Relaxed structures: Ag8Al3

Films of Ag8Al3 were cut with (001) or (100) faces. Each has the bulk's composition, and bare surfaces. Indices refer to the conventional cell of the ordered crystal (C2/m). On the cubic axes of the simpler crystal in which Al and Ag aren't told apart, (001) is of the type {210} and (100) is of the type {510}. The in-plane lattice was held at the bulk's, and all atoms relaxed.

Ag8Al3 (C2/m), relaxed in MS1 (VASP):
{"group": "C2/m", "cell": {"a": 9.201, "b": 3.838, "c": 10.543, "beta": 105.61}, "sites": [["Ag", "4i", 0.0467, 0.5, 0.8176], ["Ag", "4i", 0.1292, 0.5, 0.4558], ["Ag", "4i", 0.1846, 0, 0.2754], ["Ag", "4i", 0.2201, 0.5, 0.0886], ["Al", "2a", 0, 0, 0], ["Al", "4i", 0.0963, 0, 0.6402]]}

The (001) surface of Ag8Al3 (C2/m), 10.1 Å film, relaxed in r2SCAN (our DFT code):
11
Lattice="4.9977 -0.0045 0 -1.5111 3.5851 0 0 0 22.1745" pbc="T T F"
Ag 1.843 0.777 6.585
Al 2.576 3.197 7.413
Ag -0.102 2.068 8.077
Ag 2.401 1.012 9.347
Ag 3.4 3.544 10.099
Al 0.867 2.476 11.087
Ag 3.332 1.404 12.076
Ag 0.844 0.356 12.827
Ag 1.836 2.885 14.097
Al 4.155 1.751 14.762
Ag 1.402 0.591 15.59

The (001) surface of Ag8Al3 (C2/m), 10.1 Å film, relaxed in PBEsol (our DFT code):
11
Lattice="4.9639 -0.0005 0 -1.4981 3.5541 0 0 0 22.1745" pbc="T T F"
Ag 1.82 0.767 6.633
Al 2.565 3.174 7.455
Ag -0.092 2.054 8.131
Ag 2.395 1.009 9.36
Ag 3.391 3.522 10.116
Al 0.863 2.457 11.087
Ag 3.299 1.39 12.059
Ag 0.829 0.349 12.815
Ag 1.818 2.859 14.044
Al 4.125 1.739 14.72
Ag 1.404 0.592 15.542

The (001) surface of Ag8Al3 (C2/m), 10.1 Å film, relaxed in MS1 (VASP):
11
Lattice="4.9839 0.0136 0 -1.494 3.5445 0 0 0 22.1745" pbc="T T F"
Ag 1.877 0.791 6.577
Al 2.567 3.169 7.484
Ag -0.088 2.05 8.066
Ag 2.407 1.015 9.348
Ag 3.426 3.531 10.108
Al 0.873 2.455 11.087
Ag 3.305 1.393 12.066
Ag 0.834 0.352 12.827
Ag 1.835 2.861 14.108
Al 4.164 1.755 14.69
Ag 1.364 0.575 15.598

The (100) surface of Ag8Al3 (C2/m), 8.8 Å film, relaxed in r2SCAN (our DFT code):
22
Lattice="10.5722 0 0 0 3.8906 0 0 0 21.309" pbc="T T F"
Ag 1.689 0 6.669
Ag 3.746 1.945 6.937
Ag 5.837 0 7.326
Al 7.73 1.945 7.746
Ag 9.663 0 7.843
Al 1.11 1.945 8.348
Ag 3.371 0 8.913
Al 5.317 1.945 9.27
Ag 7.362 0 9.685
Ag 9.418 1.945 9.992
Ag 0.879 0 10.375
Ag 2.863 1.945 10.934
Ag 4.897 0 11.317
Ag 6.953 1.945 11.624
Al 8.997 0 12.039
Ag 0.371 1.945 12.396
Al 2.632 0 12.961
Ag 4.651 1.945 13.466
Al 6.585 0 13.563
Ag 8.478 1.945 13.983
Ag 10.568 0 14.372
Ag 2.053 1.945 14.64

The (100) surface of Ag8Al3 (C2/m), 8.8 Å film, relaxed in PBEsol (our DFT code):
22
Lattice="10.4651 0 0 0 3.8569 0 0 0 21.309" pbc="T T F"
Ag 1.68 0 6.686
Ag 3.726 1.928 6.955
Ag 5.778 0 7.352
Al 7.67 1.928 7.743
Ag 9.591 0 7.881
Al 1.121 1.928 8.376
Ag 3.327 0 8.914
Al 5.255 1.928 9.297
Ag 7.29 0 9.685
Ag 9.322 1.928 10.002
Ag 0.869 0 10.389
Ag 2.835 1.928 10.92
Ag 4.847 0 11.307
Ag 6.879 1.928 11.624
Al 8.914 0 12.012
Ag 0.377 1.928 12.395
Al 2.583 0 12.933
Ag 4.578 1.928 13.428
Al 6.499 0 13.566
Ag 8.391 1.928 13.957
Ag 10.443 0 14.354
Ag 2.024 1.928 14.623

The (100) surface of Ag8Al3 (C2/m), 8.8 Å film, relaxed in MS1 (VASP):
22
Lattice="10.5285 0 0 0 3.8465 0 0 0 21.309" pbc="T T F"
Ag 1.676 0 6.65
Ag 3.766 1.923 6.913
Ag 5.845 0 7.33
Al 7.734 1.923 7.765
Ag 9.647 0 7.856
Al 1.128 1.923 8.369
Ag 3.337 0 8.883
Al 5.273 1.923 9.283
Ag 7.335 0 9.678
Ag 9.385 1.923 10.02
Ag 0.875 0 10.397
Ag 2.851 1.923 10.912
Ag 4.87 0 11.289
Ag 6.92 1.923 11.631
Al 8.982 0 12.026
Ag 0.39 1.923 12.426
Al 2.598 0 12.94
Al 6.521 0 13.544
Ag 4.608 1.923 13.453
Ag 8.411 1.923 13.979
Ag 10.489 0 14.396
Ag 2.05 1.923 14.659
